Relaxed structures: Rh4NiSi2

In Rh4NiSi2, one Si atom in 8 was replaced by Al, Ge or As. All runs used one cell of 28 atoms, in which the atoms and the lattice relaxed.

Rh4NiSi2 (R-3m), relaxed in PBEsol:
{"group": "R-3m", "cell": {"a": 4.023, "c": 19.671}, "sites": [["Ni", "3a", 0, 0, 0], ["Rh", "6c", 0, 0, 0.1261], ["Rh", "6c", 0, 0, 0.3768], ["Si", "6c", 0, 0, 0.2483]]}

Al substituting for Si in Rh4NiSi2 (R-3m), 1 in 8, spin-polarized, relaxed in PBEsol:
{"group": "R3m", "cell": {"a": 8.065, "c": 19.709}, "sites": [["Al", "3a", 0, 0, 0.7493], ["Ni", "3a", 0, 0, 0.9994], ["Ni", "9b", 0.1694, 0.3389, 0.3343], ["Rh", "3a", 0, 0, 0.1261], ["Rh", "3a", 0, 0, 0.3749], ["Rh", "3a", 0, 0, 0.6184], ["Rh", "3a", 0, 0, 0.8749], ["Rh", "9b", 0.0022, 0.5011, 0.8745], ["Rh", "9b", 0.0069, 0.5035, 0.1269], ["Rh", "9b", 0.1676, 0.3353, 0.9574], ["Rh", "9b", 0.1702, 0.3404, 0.7092], ["Si", "3a", 0, 0, 0.2479], ["Si", "9b", 0.1674, 0.3348, 0.0857], ["Si", "9b", 0.1677, 0.3354, 0.5818]]}

Ge substituting for Si in Rh4NiSi2 (R-3m), 1 in 8, relaxed in PBEsol:
{"group": "R3m", "cell": {"a": 8.064, "c": 19.724}, "sites": [["Ge", "3a", 0, 0, 0.7521], ["Ni", "3a", 0, 0, 0.0001], ["Ni", "9b", 0.1671, 0.3342, 0.3334], ["Rh", "3a", 0, 0, 0.1263], ["Rh", "3a", 0, 0, 0.376], ["Rh", "3a", 0, 0, 0.6212], ["Rh", "3a", 0, 0, 0.8755], ["Rh", "9b", 0.0007, 0.5004, 0.8742], ["Rh", "9b", 0.0059, 0.5029, 0.1265], ["Rh", "9b", 0.167, 0.3341, 0.9568], ["Rh", "9b", 0.1685, 0.337, 0.7093], ["Si", "3a", 0, 0, 0.2481], ["Si", "9b", 0, 0.5, 0.7519], ["Si", "9b", 0.1667, 0.3334, 0.5816]]}

As substituting for Si in Rh4NiSi2 (R-3m), 1 in 8, relaxed in PBEsol:
{"group": "R3m", "cell": {"a": 8.06, "c": 19.734}, "sites": [["As", "3a", 0, 0, 0.7541], ["Ni", "3a", 0, 0, 0.0008], ["Ni", "9b", 0.0027, 0.5014, 0.9993], ["Rh", "3a", 0, 0, 0.1264], ["Rh", "3a", 0, 0, 0.3772], ["Rh", "3a", 0, 0, 0.623], ["Rh", "3a", 0, 0, 0.8756], ["Rh", "9b", 0, 0.5, 0.3764], ["Rh", "9b", 0.0006, 0.5003, 0.6228], ["Rh", "9b", 0.0047, 0.5024, 0.1263], ["Rh", "9b", 0.1668, 0.3337, 0.2071], ["Si", "3a", 0, 0, 0.2483], ["Si", "9b", 0.0013, 0.5007, 0.7513], ["Si", "9b", 0.0016, 0.5008, 0.2483]]}
